Sr4Mn3F14 (P-62m)

The starting structure is that of Sr4Zn3F14 (P-62m), with Zn replaced by Mn.

VASP relaxed the atoms and the lattice in PBE+U, with PBE PAW potentials (F, Mn_pv, Sr_sv), a 520 eV cutoff, Gaussian smearing of 0.05 eV, U = 3.9 eV on Mn d and 4×4×3 k-points along the computed cell's own vectors. r2SCAN was run once at that geometry, with no U, from the same starting spins. The spins are collinear and spin–orbit coupling is left out, so no moment has an orbital part. An atom's moment is the part within a sphere round it, so the atoms' moments needn't add up to the cell's. In a test, such moments on V to Ni lay typically 0.2 to 0.4 μB from measured ordered moments. In a test, a search of spin orders like the one below ended with antiparallel spins for three in four known antiferromagnets, and with parallel ones for seven in eight ferromagnets.

Computing times, on virtual CPUs of a shared Intel Xeon server
Method | k-points | Work | Runs | Total CPU time
PBE+U (VASP) | 4×4×3 | 1 cell of 21 atoms, relaxed | 5 | 1.8 h
r2SCAN (VASP) | 4×4×3 | 1 cell of 21 atoms, fixed geometry | 1 | 70 min
A total includes any relaxation, mostly from another method's geometry, and further runs for band edges, spin states, other properties or references, whose cells and meshes can differ.

The PBE+U formation energy is against the pure elements, each relaxed by the same method but with no U on Mn. It includes the fitted corrections of Wang et al. (2021) that the Materials Project uses: −0.462 eV for each F and −1.668 eV for each Mn. In a test on known compounds, such values lay typically 0.05 eV per atom from measured enthalpies, and over 0.18 in one case of ten. It doesn't show whether the crystal is stable against other compounds.

The crystal is hexagonal (P-62m). Its 21-atom cell in POSCAR format:
Sr4Mn3F14
1.0
6.8361 0 0
-3.418 5.9202 0
0 0 7.536
F Mn Sr
14 3 4
Direct
0.2364 0 0
0 0.6157 0.723
0.3843 0.3843 0.723
0.6667 0.3333 0
0.3333 0.6667 0
0.6157 0 0.723
0.7636 0.7636 0
0.7344 0.7344 0.5
0 0.2656 0.5
0.2656 0 0.5
0.6157 0 0.277
0 0.6157 0.277
0.3843 0.3843 0.277
0 0.2364 0
0.585 0 0
0.415 0.415 0
0 0.585 0
0.3333 0.6667 0.5
0.6667 0.3333 0.5
0 0 0.2708
0 0 0.7292

Spin moments in μB, in the same order of atoms:
PBE+U: 0.01 −0.02 0.02 0.02 0.02 0.02 0.01 0.00 0.00 0.00 0.02 −0.02 0.02 0.01 4.67 4.67 −4.66 0.00 0.00 0.00 0.00
r2SCAN: 0.02 −0.03 0.03 0.03 0.03 0.03 0.02 0.00 0.00 0.00 0.03 −0.03 0.03 0.01 4.61 4.61 −4.60 0.00 0.00 0.00 0.00

Net spin moment of the 21-atom cell: PBE+U gives 5.00 μB, r2SCAN gives 5.00 μB
Formation energy: PBE+U gives −3.664 eV/atom
Volume: PBE+U gives 14.52 Å³ per atom

In PBE+U the state given has antiparallel spins that don't cancel, and a gap at the computed k-points. Its spins started with sizes of 5 μB on Mn. The crystal was first relaxed from a start with parallel spins, and one other pattern of signs was then tried at that geometry. That lay 9 meV per atom of Mn below the first state, so it was relaxed in its turn and is the one given. The first had parallel spins, with a net moment of 15.00 μB for this cell. So small a difference leaves the true order open. The relaxation kept the symmetry of the atoms and their starting spins. Any distortions of under 0.02 Å were then averaged out.